Relaxed structures: Cd2SSe

In Cd2SSe, every Cd atom was replaced by Zn or Sn. Each began in the structure of Cd2SSe, and the atoms and the lattice relaxed within its symmetry.

Zn2SSe (R-3m), unstable to distortion according to a learned potential, relaxed in PBE (VASP):
{"group": "R-3m", "cell": {"a": 3.695, "c": 18.246}, "sites": [["S", "3a", 0, 0, 0], ["Se", "3b", 0, 0, 0.5], ["Zn", "6c", 0, 0, 0.2541]]}

Sn2SSe (R-3m), held on the lattice of Cd2SSe, relaxed in PBE (VASP):
{"group": "R-3m", "cell": {"a": 3.973, "c": 19.506}, "sites": [["S", "3a", 0, 0, 0], ["Se", "3b", 0, 0, 0.5], ["Sn", "6c", 0, 0, 0.2538]]}
